Relaxed structures: Nb4VGa3

Films of Nb4VGa3 were cut with (100) or (101) faces. Each has the bulk's composition, and bare surfaces. Indices refer to the conventional cell of the ordered crystal (I4/mcm). The in-plane lattice was held at the bulk's, and all atoms relaxed.

Nb4VGa3 (I4/mcm), relaxed in PBEsol:
{"group": "I4/mcm", "cell": {"a": 10.115, "c": 4.955}, "sites": [["Ga", "4a", 0, 0, 0.25], ["Ga", "8h", 0.1578, 0.3422, 0.5], ["Nb", "16k", 0.0796, 0.223, 0], ["V", "4b", 0, 0.5, 0.25]]}

The (100) surface of Nb4VGa3 (I4/mcm), 10.1 Å film, relaxed in r2SCAN:
32
Lattice="4.9979 0 0 0 10.1802 0 0 0 22.5689" pbc="T T F"
Nb 2.499 4.268 6.717
Nb 0 5.912 6.717
Ga 2.499 1.601 7.054
Ga 0 8.579 7.054
Nb 0 2.912 7.825
Nb 2.499 7.268 7.825
V 1.249 0 8.773
V 3.748 0 8.773
Ga 1.249 5.09 8.889
Ga 3.748 5.09 8.889
Nb 2.499 2.767 9.502
Nb 0 7.413 9.502
Ga 0 1.649 10.316
Ga 2.499 8.531 10.316
Nb 0 4.27 11.11
Nb 2.499 5.91 11.11
Nb 2.499 0.82 11.459
Nb 0 9.36 11.459
Ga 2.499 3.441 12.253
Ga 0 6.739 12.253
Nb 0 2.323 13.067
Nb 2.499 7.858 13.067
Ga 1.249 0 13.68
Ga 3.748 0 13.68
V 1.249 5.09 13.796
V 3.748 5.09 13.796
Nb 2.499 2.178 14.744
Nb 0 8.002 14.744
Ga 0 3.489 15.515
Ga 2.499 6.691 15.515
Nb 0 0.822 15.852
Nb 2.499 9.358 15.852

The (100) surface of Nb4VGa3 (I4/mcm), 10.1 Å film, relaxed in PBEsol:
32
Lattice="4.9549 0 0 0 10.1149 0 0 0 22.5689" pbc="T T F"
Nb 2.477 4.253 6.754
Nb 0 5.861 6.754
Ga 2.477 1.587 7.067
Ga 0 8.528 7.067
Nb 0 2.887 7.847
Nb 2.477 7.228 7.847
V 1.239 0 8.788
V 3.716 0 8.788
Ga 1.239 5.057 8.917
Ga 3.716 5.057 8.917
Nb 2.477 2.744 9.502
Nb 0 7.371 9.502
Ga 0 1.645 10.329
Ga 2.477 8.47 10.329
Nb 0 4.24 11.122
Nb 2.477 5.875 11.122
Nb 2.477 0.817 11.447
Nb 0 9.298 11.447
Ga 2.477 3.412 12.24
Ga 0 6.702 12.24
Nb 0 2.314 13.067
Nb 2.477 7.801 13.067
Ga 1.239 0 13.652
Ga 3.716 0 13.652
V 1.239 5.057 13.781
V 3.716 5.057 13.781
Nb 2.477 2.171 14.722
Nb 0 7.944 14.722
Ga 0 3.471 15.502
Ga 2.477 6.644 15.502
Nb 0 0.804 15.815
Nb 2.477 9.311 15.815

The (101) surface of Nb4VGa3 (I4/mcm), 11.1 Å film, relaxed in r2SCAN:
40
Lattice="7.6199 -0.0017 0 -0.8178 7.5759 0 0 0 23.4158" pbc="T T F"
Nb 5.517 5.399 6.742
Ga 2.009 2.788 6.929
Ga 0.436 6.457 6.928
Nb 7.435 1.177 7.227
Nb 2.986 5.254 7.45
V 4.527 2.758 7.471
Ga 5.027 0.122 7.584
Nb -0.234 3.954 8.019
Nb 2.601 0.695 8.547
Ga 5.065 4.5 9.258
Nb 6.446 6.894 9.252
V 5.455 1.942 9.441
Ga 1.249 5.746 9.391
Nb 2.661 3.41 9.651
Ga 0.426 1.839 9.861
Nb 3.699 6.642 10.223
Nb -0.36 4.198 10.956
Ga 3.72 1.374 11.327
Nb 0.663 7.354 11.498
V 6.29 1.257 11.708
Ga 2.09 5.066 11.708
Nb 4.517 3.893 11.918
Ga 5.864 6.29 12.089
Nb 1.488 2.538 12.46
Nb 3.484 6.835 13.192
Ga 6.679 3.065 13.554
Nb 0.381 5.457 13.765
V 7.061 0.5 13.974
Ga 2.856 4.303 14.025
Ga 2.026 0.388 14.157
Nb 4.258 2.017 14.164
Nb 5.309 5.105 14.868
Nb 1.233 2.636 15.396
Ga 4.479 7.455 15.832
V -0.467 7.242 15.945
Nb 2.181 5.977 15.966
Nb 6.088 2.386 16.189
Ga 3.65 3.571 16.487
Ga -0.166 4.742 16.487
Nb 2.871 0.934 16.674

The (101) surface of Nb4VGa3 (I4/mcm), 11.1 Å film, relaxed in PBEsol:
40
Lattice="7.5692 -0.0001 0 -0.8108 7.5257 0 0 0 23.4158" pbc="T T F"
Nb 5.475 5.408 6.841
Ga 0.453 6.426 6.935
Ga 1.995 2.745 6.959
Nb 7.352 1.189 7.304
V 4.5 2.74 7.527
Nb 2.957 5.193 7.475
Ga 4.95 0.132 7.587
Nb -0.216 3.933 8.049
Nb 2.569 0.684 8.592
Ga 5.042 4.472 9.303
Nb 6.412 6.846 9.258
Ga 1.248 5.705 9.408
V 5.422 1.924 9.453
Nb 2.646 3.38 9.67
Ga 0.423 1.838 9.887
Nb 3.68 6.604 10.207
Nb -0.35 4.181 10.972
Ga 3.694 1.355 11.336
Nb 0.653 7.31 11.491
V 6.241 1.242 11.708
Ga 2.092 5.05 11.708
Nb 4.493 3.862 11.924
Ga 5.816 6.247 12.08
Nb 1.49 2.529 12.444
Nb 3.467 6.796 13.209
Ga 6.646 3.047 13.528
Nb 0.372 5.422 13.746
V 7.007 0.5 13.963
Ga 2.834 4.281 14.008
Ga 2.013 0.396 14.113
Nb 4.225 2.012 14.158
Nb 5.269 5.056 14.824
Nb 1.228 2.636 15.366
Ga 4.466 7.365 15.829
Nb 2.142 5.926 15.941
V -0.463 7.196 15.889
Nb 6.07 2.341 16.111
Ga 3.636 3.568 16.481
Ga -0.189 4.706 16.457
Nb 2.897 0.926 16.575
